Relaxed structures: In3Ga3B2As8

In In3Ga3B2As8, one In atom in 6 (site 1 of 3) was replaced by Mg, Si or Zn. All runs used one cell of 32 atoms, in which the atoms and the lattice relaxed.

In3Ga3B2As8 (Pm), relaxed in r2SCAN+D3(BJ)-ATM:
{"group": "Pm", "cell": {"a": 6.923, "b": 3.938, "c": 13.085, "beta": 99.29}, "sites": [["As", "1a", 0.0156, 0, 0.1882], ["As", "1a", 0.3567, 0, 0.9696], ["As", "1a", 0.578, 0, 0.6814], ["As", "1a", 0.7828, 0, 0.3992], ["As", "1b", 0.0469, 0.5, 0.6938], ["As", "1b", 0.3245, 0.5, 0.4423], ["As", "1b", 0.5934, 0.5, 0.1773], ["As", "1b", 0.787, 0.5, 0.9444], ["B", "1a", 0.7438, 0, 0.2362], ["B", "1b", 0.527, 0.5, 0.015], ["Ga", "1a", 0.5087, 0, 0.4935], ["Ga", "1a", 0.9948, 0, 0.0033], ["Ga", "1b", 0.7422, 0.5, 0.7564], ["In", "1a", 0.2651, 0, 0.765], ["In", "1b", 0.2517, 0.5, 0.2433], ["In", "1b", 0.9817, 0.5, 0.4911]]}

Mg substituting for In (site 1 of 3) in In3Ga3B2As8 (Pm), 1 in 6, relaxed in r2SCAN:
32
Lattice="0 -7.7412 0 -7.0219 -3.8706 -0.0789 2.1922 -3.8706 -12.9688" pbc="T T T"
As -0.385 -11.61 -12.612
As -0.385 -7.743 -12.612
As -3.443 -13.547 -12.311
As -3.459 -9.677 -12.315
In -0.204 -11.613 -9.962
In -0.204 -7.74 -9.962
Ga -3.557 -13.547 -9.879
Ga -3.58 -9.677 -9.885
As 1.209 -9.677 -8.992
As 1.199 -5.806 -8.975
As -2.556 -11.604 -8.881
As -2.556 -7.75 -8.881
In -5.881 -9.677 -6.42
Ga -2.484 -7.719 -6.445
In -5.843 -5.806 -6.441
Ga -2.484 -3.893 -6.445
As -1.308 -9.677 -5.737
As -1.316 -5.806 -5.68
As -4.597 -11.609 -5.225
As -4.597 -7.744 -5.225
Mg -1.306 -5.806 -3.169
B -4.7 -7.696 -3.098
B -4.7 -3.916 -3.098
In -1.206 -1.935 -3.149
As 0.334 -7.656 -2.471
As 0.334 -3.956 -2.471
As -3.755 -9.677 -2.342
As -3.749 -5.806 -2.348
B -3.696 -5.806 -0.256
Ga -6.976 -11.611 -0.173
B -3.661 -9.677 -0.239
Ga -6.976 -7.742 -0.173

Mg substituting for In (site 1 of 3) in In3Ga3B2As8 (Pm), 1 in 6, relaxed in PBEsol:
32
Lattice="0 -7.6859 0 -7.0082 -3.8429 -0.0787 2.1878 -3.8429 -12.9291" pbc="T T T"
As -0.404 -11.525 -12.587
As -0.404 -7.689 -12.587
As -3.431 -13.45 -12.283
As -3.453 -9.607 -12.289
Ga -3.546 -13.45 -9.86
In -0.212 -11.527 -9.939
Ga -3.58 -9.607 -9.87
In -0.212 -7.688 -9.939
As 1.213 -9.607 -8.963
As -2.553 -11.517 -8.85
As -2.553 -7.698 -8.85
As 1.194 -5.764 -8.947
In -5.857 -9.607 -6.4
Ga -2.479 -7.662 -6.424
In -5.825 -5.764 -6.417
Ga -2.479 -3.866 -6.424
As -1.296 -9.607 -5.71
As -1.298 -5.764 -5.656
As -4.578 -11.526 -5.192
As -4.578 -7.689 -5.192
B -4.675 -7.651 -3.077
Mg -1.33 -5.764 -3.148
B -4.675 -3.877 -3.077
In -1.194 -1.921 -3.127
As 0.345 -7.584 -2.475
As 0.345 -3.945 -2.475
As -3.746 -9.607 -2.335
As -3.76 -5.764 -2.334
Ga -6.979 -11.526 -0.18
B -3.656 -9.607 -0.236
Ga -6.979 -7.689 -0.18
B -3.692 -5.764 -0.249

Mg substituting for In (site 1 of 3) in In3Ga3B2As8 (Pm), 1 in 6, relaxed in r2SCAN+D3(BJ)-ATM:
32
Lattice="0 -7.7058 0 -6.9979 -3.8529 -0.0797 2.1825 -3.8529 -12.9257" pbc="T T T"
As -0.386 -11.556 -12.571
As -0.386 -7.709 -12.571
As -3.435 -13.485 -12.272
As -3.451 -9.632 -12.276
In -0.207 -11.56 -9.931
Ga -3.569 -9.632 -9.856
In -0.207 -7.705 -9.931
Ga -3.546 -13.485 -9.849
As 1.205 -9.632 -8.963
As 1.194 -5.779 -8.946
As -2.549 -11.55 -8.849
As -2.549 -7.714 -8.849
In -5.86 -9.632 -6.404
Ga -2.477 -7.683 -6.423
In -5.822 -5.779 -6.424
Ga -2.477 -3.876 -6.423
As -1.302 -9.632 -5.718
As -1.31 -5.779 -5.659
As -4.581 -11.556 -5.208
As -4.581 -7.709 -5.208
Mg -1.304 -5.779 -3.158
B -4.682 -7.663 -3.087
B -4.682 -3.896 -3.087
In -1.202 -1.926 -3.138
As 0.332 -7.618 -2.462
As 0.332 -3.94 -2.462
As -3.74 -9.632 -2.336
As -3.736 -5.779 -2.342
B -3.682 -5.779 -0.255
Ga -6.958 -11.558 -0.172
B -3.648 -9.632 -0.238
Ga -6.958 -7.707 -0.172

Si substituting for In (site 1 of 3) in In3Ga3B2As8 (Pm), 1 in 6, spin-polarized, relaxed in r2SCAN:
32
Lattice="0 -7.8672 0 -6.9568 -3.9336 -0.0397 2.243 -3.9336 -12.8144" pbc="T T T"
As -0.325 -11.798 -12.474
As -0.325 -7.87 -12.474
As -3.348 -9.834 -12.185
As -3.346 -13.768 -12.14
In -0.133 -11.8 -9.844
In -0.133 -7.868 -9.844
Ga -3.454 -9.834 -9.704
Ga -3.459 -5.9 -9.719
As 1.235 -9.834 -8.92
As 1.223 -5.9 -8.905
As -2.466 -11.821 -8.72
As -2.466 -7.847 -8.72
In -5.714 -5.9 -6.352
In -5.758 -9.834 -6.334
Ga -2.41 -7.851 -6.281
Ga -2.41 -3.95 -6.281
As -1.237 -9.834 -5.685
As -1.243 -5.9 -5.429
As -4.551 -11.788 -5.17
As -4.551 -7.88 -5.17
B -4.66 -7.925 -3.081
B -4.66 -3.876 -3.081
In -1.229 -1.967 -3.123
Si -1.143 -5.9 -3.048
As 0.265 -7.777 -2.459
As 0.265 -4.023 -2.459
As -3.697 -5.9 -2.361
As -3.757 -9.834 -2.314
B -3.643 -9.834 -0.217
B -3.618 -5.9 -0.247
Ga -6.937 -11.778 -0.075
Ga -6.937 -7.89 -0.075

Si substituting for In (site 1 of 3) in In3Ga3B2As8 (Pm), 1 in 6, spin-polarized, relaxed in PBEsol:
32
Lattice="0 -7.8251 0 -6.9283 -3.9126 -0.0398 2.2335 -3.9126 -12.7823" pbc="T T T"
As -0.341 -11.736 -12.455
As -0.341 -7.827 -12.455
As -3.329 -9.781 -12.16
As -3.326 -13.694 -12.119
In -0.141 -11.738 -9.826
In -0.141 -7.825 -9.826
Ga -3.434 -9.781 -9.688
Ga -3.438 -5.869 -9.707
As 1.232 -9.781 -8.908
As 1.219 -5.869 -8.888
As -2.458 -11.758 -8.692
As -2.458 -7.805 -8.692
In -5.731 -9.781 -6.321
Ga -2.4 -7.807 -6.26
In -5.675 -5.869 -6.347
Ga -2.4 -3.931 -6.26
As -1.217 -9.781 -5.678
As -1.232 -5.869 -5.409
As -4.532 -11.725 -5.142
As -4.532 -7.838 -5.142
B -4.633 -7.879 -3.065
B -4.633 -3.858 -3.065
In -1.228 -1.956 -3.121
Si -1.145 -5.869 -3.031
As 0.271 -7.743 -2.448
As 0.271 -3.995 -2.448
As -3.747 -9.781 -2.309
As -3.685 -5.869 -2.348
B -3.628 -9.781 -0.219
B -3.604 -5.869 -0.243
Ga -6.922 -11.716 -0.068
Ga -6.922 -7.847 -0.068

Si substituting for In (site 1 of 3) in In3Ga3B2As8 (Pm), 1 in 6, spin-polarized, relaxed in r2SCAN+D3(BJ)-ATM:
32
Lattice="0 -7.8352 0 -6.9297 -3.9176 -0.0413 2.231 -3.9176 -12.7662" pbc="T T T"
As -0.325 -11.75 -12.431
As -0.325 -7.838 -12.431
As -3.337 -13.712 -12.096
As -3.337 -9.794 -12.14
In -0.138 -11.752 -9.811
In -0.138 -7.836 -9.811
Ga -3.441 -9.794 -9.67
Ga -3.447 -5.876 -9.686
As 1.228 -9.794 -8.89
As 1.216 -5.876 -8.875
As -2.46 -11.773 -8.685
As -2.46 -7.815 -8.685
In -5.738 -9.794 -6.316
Ga -2.401 -7.818 -6.256
In -5.691 -5.876 -6.334
Ga -2.401 -3.935 -6.256
As -1.231 -9.794 -5.664
As -1.239 -5.876 -5.404
As -4.535 -11.74 -5.152
As -4.535 -7.848 -5.152
B -4.641 -7.894 -3.071
B -4.641 -3.859 -3.071
In -1.226 -1.959 -3.109
Si -1.144 -5.876 -3.03
As 0.263 -7.746 -2.447
As -3.679 -5.876 -2.355
As 0.263 -4.007 -2.447
As -3.743 -9.794 -2.308
B -3.629 -9.794 -0.217
B -3.601 -5.876 -0.248
Ga -6.913 -11.731 -0.073
Ga -6.913 -7.857 -0.073

Zn substituting for In (site 1 of 3) in In3Ga3B2As8 (Pm), 1 in 6, relaxed in r2SCAN:
32
Lattice="0 -7.7472 0 -6.9491 -3.8736 -0.0679 2.189 -3.8736 -12.95" pbc="T T T"
As -0.354 -11.62 -12.595
As -0.354 -7.748 -12.595
As -3.393 -13.558 -12.29
As -3.395 -9.684 -12.306
In -0.181 -11.623 -9.955
In -0.181 -7.745 -9.955
Ga -3.506 -9.684 -9.861
Ga -3.499 -5.81 -9.864
As 1.208 -9.684 -8.979
As 1.2 -5.81 -8.962
As -2.511 -11.624 -8.843
As -2.511 -7.744 -8.843
In -5.825 -9.684 -6.408
Ga -2.441 -7.712 -6.407
In -5.758 -5.81 -6.424
Ga -2.441 -3.909 -6.407
As -1.284 -9.684 -5.73
As -1.298 -5.81 -5.556
As -4.553 -11.607 -5.211
As -4.553 -7.761 -5.211
In -1.201 -1.937 -3.155
B -4.656 -7.736 -3.097
Zn -1.272 -5.81 -3.149
B -4.656 -3.884 -3.097
As 0.28 -7.636 -2.481
As 0.28 -3.984 -2.481
As -3.653 -5.81 -2.361
As -3.724 -9.684 -2.339
B -3.626 -5.81 -0.263
Ga -6.91 -11.617 -0.169
B -3.622 -9.684 -0.239
Ga -6.91 -7.751 -0.169

Zn substituting for In (site 1 of 3) in In3Ga3B2As8 (Pm), 1 in 6, relaxed in PBEsol:
32
Lattice="0 -7.695 0 -6.9275 -3.8475 -0.068 2.1818 -3.8475 -12.915" pbc="T T T"
As -0.371 -11.541 -12.575
As -0.371 -7.696 -12.575
As -3.378 -13.466 -12.268
As -3.381 -9.619 -12.283
Ga -3.484 -13.466 -9.852
In -0.19 -11.543 -9.937
In -0.19 -7.694 -9.937
Ga -3.493 -9.619 -9.848
As 1.208 -9.619 -8.955
As 1.197 -5.771 -8.942
As -2.505 -11.545 -8.813
As -2.505 -7.692 -8.813
In -5.803 -9.619 -6.395
Ga -2.434 -7.657 -6.385
In -5.728 -5.771 -6.406
Ga -2.434 -3.885 -6.385
As -1.269 -9.619 -5.711
As -1.284 -5.771 -5.523
As -4.532 -11.524 -5.181
As -4.532 -7.713 -5.181
B -4.63 -7.688 -3.077
Zn -1.281 -5.771 -3.126
B -4.63 -3.854 -3.077
In -1.193 -1.924 -3.14
As 0.285 -7.574 -2.482
As 0.285 -3.969 -2.482
As -3.648 -5.771 -2.354
As -3.714 -9.619 -2.333
B -3.615 -5.771 -0.26
Ga -6.903 -11.539 -0.173
B -3.611 -9.619 -0.238
Ga -6.903 -7.698 -0.173

Zn substituting for In (site 1 of 3) in In3Ga3B2As8 (Pm), 1 in 6, relaxed in r2SCAN+D3(BJ)-ATM:
32
Lattice="0 -7.7132 0 -6.9243 -3.8566 -0.0686 2.1796 -3.8566 -12.9087" pbc="T T T"
As -0.354 -11.569 -12.557
As -0.354 -7.714 -12.557
As -3.384 -13.498 -12.252
As -3.386 -9.641 -12.268
In -0.184 -11.572 -9.926
In -0.184 -7.711 -9.926
Ga -3.494 -9.641 -9.833
Ga -3.486 -5.785 -9.836
As 1.203 -9.641 -8.951
As 1.195 -5.785 -8.935
As -2.504 -11.573 -8.813
As -2.504 -7.71 -8.813
In -5.805 -9.641 -6.392
Ga -2.433 -7.678 -6.386
In -5.735 -5.785 -6.408
Ga -2.433 -3.892 -6.386
As -1.277 -9.641 -5.713
As -1.292 -5.785 -5.535
As -4.536 -11.555 -5.194
As -4.536 -7.728 -5.194
B -4.638 -7.704 -3.086
Zn -1.27 -5.785 -3.135
B -4.638 -3.866 -3.086
In -1.197 -1.928 -3.145
As 0.278 -7.601 -2.472
As 0.278 -3.969 -2.472
As -3.64 -5.785 -2.355
As -3.71 -9.641 -2.333
B -3.612 -5.785 -0.262
Ga -6.89 -11.566 -0.167
B -3.609 -9.641 -0.239
Ga -6.89 -7.717 -0.167
